ScMn2Al5 (I4/mmm)

The starting structure is a calculated one from the Alexandria database (agm002198139).

How was it computed?
We optimised the atoms and lattice with plane-wave r2SCAN in VASP, keeping the symmetry. We then ran PBEsol+SOC (VASP) on the result. For comparison we relaxed it with PBEsol (VASP) and the machine-learned potential PET-OMat-S.

Computing times, on virtual CPUs of a shared Intel Xeon server
Method | k-points | One run
r2SCAN (VASP) | 8×8×2 | not given
r2SCAN (GPAW) | 8×8×2 | 19 min on 8 CPUs
PBEsol (VASP) | 8×8×2 | not given
PBEsol+SOC (VASP) | 8×8×2 | not given
TM (VASP) | 8×8×2 | not given
PET-OMat-S | n/a | under 1 s on 1 CPU
PBEsol+DMFT (w2dynamics) | 10×10×10 | not given
One run is the wall time to compute the 16-atom cell from scratch, at fixed geometry with those k-points, plus any analysis of its bands, orbitals and charges, which differs between methods. DMFT's k-points and times are for primitive cells, which can have fewer atoms, and one run covers its bands and all the iterations of its loop.

r2SCAN tends to overstate a metal's moments. The formation energy's elemental references include antiferromagnetic fcc Mn. The density of states is a broadened average over interpolated bands, and can be 20% or more from the value at the Fermi level itself. Bulk ScMn2Al5 was computed with one antiparallel order, which can lower its symmetry. At its relaxed geometry under PBEsol, the parallel order ends about 20 meV per magnetic atom higher, and no other order was tried. That test may not hold for r2SCAN, which finds much larger moments. The k-mesh alone can make changes of about 3% in the density of states, so its trend here is hardly resolved.

Where are the atoms?
The crystal is tetragonal, I4/mmm (No. 139), with a = 3.975 Å, c = 15.639 Å. Its sites are Al 2b (0, 0, 1/2), 8g (0, 1/2, 0.1371); Sc 2a (0, 0, 0); Mn 4e (0, 0, 0.2425).

What does the calculation predict?
Property | Method and value
Formation energy (eV/atom) | r2SCAN gives −0.400, PBEsol gives −0.357, PET-OMat-S gives −0.360
Volume per atom (Å³) | r2SCAN gives 15.44, PBEsol gives 14.87, PET-OMat-S gives 15.28
Bulk modulus (GPa) | PET-OMat-S gives 103
Density of states within 0.4 eV of E_F (states/eV per atom) | r2SCAN gives 0.39, PBEsol gives 0.44, PBEsol+SOC gives 0.46

It has no band gap in r2SCAN, and the states at the Fermi level are mainly Mn d. Dynamical mean-field theory (PBEsol+DMFT in w2dynamics; U = 6 eV and J = 0.76 eV on Mn d) describes the paramagnet at 600 K. Such results depend on U and J. The paramagnet is a bad metal, in which d electrons of Mn scatter too strongly to form quasiparticles, so it has no mass enhancement. It has unscreened d moments of up to 2.6 μB.

What is known of its stability?
At 0 K, PET-OMat-S finds no imaginary vibration in a supercell of 64 atoms.